Relaxed structures: TaNbV2N4

A uniaxial stress strained TaNbV2N4 along [100]. Positive strain is tensile. Indices refer to the conventional cell of the ordered crystal (Pm). The atoms and the rest of the lattice relaxed, so that the only stress is the imposed one.

TaNbV2N4 (Pm), -1.5% uniaxial strain along [100], relaxed in PBE (VASP):
{"group": "Pm", "cell": {"a": 7.326, "b": 2.883, "c": 7.463, "beta": 96.49}, "sites": [["N", "1a", 0.1742, 0, 0.1687], ["N", "1a", 0.4175, 0, 0.9109], ["N", "1a", 0.6669, 0, 0.661], ["N", "1a", 0.9092, 0, 0.4261], ["N", "1b", 0.1635, 0.5, 0.6671], ["N", "1b", 0.4247, 0.5, 0.4162], ["N", "1b", 0.6579, 0.5, 0.1717], ["N", "1b", 0.9161, 0.5, 0.9078], ["Nb", "1b", 0.2108, 0.5, 0.9548], ["Nb", "1b", 0.9558, 0.5, 0.2131], ["Ta", "1a", 0.2125, 0, 0.4625], ["Ta", "1a", 0.7041, 0, 0.9533], ["V", "1a", 0.4631, 0, 0.2137], ["V", "1a", 0.9548, 0, 0.7052], ["V", "1b", 0.4633, 0.5, 0.7056], ["V", "1b", 0.7055, 0.5, 0.4621]]}

TaNbV2N4 (Pm), -0.75% uniaxial strain along [100], relaxed in PBE (VASP):
{"group": "Pm", "cell": {"a": 7.382, "b": 2.877, "c": 7.451, "beta": 96.46}, "sites": [["N", "1a", 0.174, 0, 0.1687], ["N", "1a", 0.4181, 0, 0.9115], ["N", "1a", 0.667, 0, 0.6609], ["N", "1a", 0.9093, 0, 0.4262], ["N", "1b", 0.1633, 0.5, 0.667], ["N", "1b", 0.4247, 0.5, 0.4163], ["N", "1b", 0.6583, 0.5, 0.172], ["N", "1b", 0.9162, 0.5, 0.9079], ["Nb", "1b", 0.2108, 0.5, 0.9548], ["Nb", "1b", 0.9556, 0.5, 0.213], ["Ta", "1a", 0.2124, 0, 0.4623], ["Ta", "1a", 0.704, 0, 0.9533], ["V", "1a", 0.463, 0, 0.2135], ["V", "1a", 0.9547, 0, 0.7052], ["V", "1b", 0.4634, 0.5, 0.7057], ["V", "1b", 0.7053, 0.5, 0.4618]]}

TaNbV2N4 (Pm), +0.75% uniaxial strain along [100], relaxed in PBE (VASP):
{"group": "Pm", "cell": {"a": 7.425, "b": 2.867, "c": 7.493, "beta": 96.4}, "sites": [["N", "1a", 0.1685, 0, 0.1734], ["N", "1a", 0.4263, 0, 0.9093], ["N", "1a", 0.6606, 0, 0.667], ["N", "1a", 0.9123, 0, 0.4191], ["N", "1b", 0.1725, 0.5, 0.6589], ["N", "1b", 0.4164, 0.5, 0.4246], ["N", "1b", 0.6669, 0.5, 0.1625], ["N", "1b", 0.908, 0.5, 0.9165], ["Nb", "1b", 0.2127, 0.5, 0.9555], ["Nb", "1b", 0.9547, 0.5, 0.2108], ["Ta", "1a", 0.4619, 0, 0.2122], ["Ta", "1a", 0.9533, 0, 0.7038], ["V", "1a", 0.2132, 0, 0.4631], ["V", "1a", 0.7053, 0, 0.9546], ["V", "1b", 0.4615, 0.5, 0.705], ["V", "1b", 0.7059, 0.5, 0.4639]]}

TaNbV2N4 (Pm), +1.5% uniaxial strain along [100], relaxed in PBE (VASP):
{"group": "Pm", "cell": {"a": 7.412, "b": 2.863, "c": 7.549, "beta": 96.36}, "sites": [["N", "1a", 0.1684, 0, 0.173], ["N", "1a", 0.4264, 0, 0.9092], ["N", "1a", 0.6604, 0, 0.6669], ["N", "1a", 0.9126, 0, 0.4196], ["N", "1b", 0.1727, 0.5, 0.6591], ["N", "1b", 0.4164, 0.5, 0.4245], ["N", "1b", 0.6668, 0.5, 0.162], ["N", "1b", 0.908, 0.5, 0.9165], ["Nb", "1b", 0.2126, 0.5, 0.9554], ["Nb", "1b", 0.9546, 0.5, 0.2109], ["Ta", "1a", 0.4618, 0, 0.2122], ["Ta", "1a", 0.9533, 0, 0.7038], ["V", "1a", 0.2131, 0, 0.4632], ["V", "1a", 0.7054, 0, 0.9546], ["V", "1b", 0.4613, 0.5, 0.7049], ["V", "1b", 0.706, 0.5, 0.4642]]}

TaNbV2N4 (Pm), +1.5% uniaxial strain along [100], other dimensions held, relaxed in PBE (VASP):
{"group": "Pm", "cell": {"a": 7.439, "b": 2.872, "c": 7.549, "beta": 96.53}, "sites": [["N", "1a", 0.1684, 0, 0.173], ["N", "1a", 0.4263, 0, 0.9094], ["N", "1a", 0.6606, 0, 0.6671], ["N", "1a", 0.9126, 0, 0.4194], ["N", "1b", 0.1725, 0.5, 0.659], ["N", "1b", 0.4164, 0.5, 0.4244], ["N", "1b", 0.6668, 0.5, 0.1624], ["N", "1b", 0.9081, 0.5, 0.9164], ["Nb", "1b", 0.2126, 0.5, 0.9554], ["Nb", "1b", 0.9546, 0.5, 0.2108], ["Ta", "1a", 0.4618, 0, 0.2122], ["Ta", "1a", 0.9533, 0, 0.7038], ["V", "1a", 0.2132, 0, 0.4632], ["V", "1a", 0.7054, 0, 0.9545], ["V", "1b", 0.4614, 0.5, 0.7049], ["V", "1b", 0.706, 0.5, 0.4641]]}
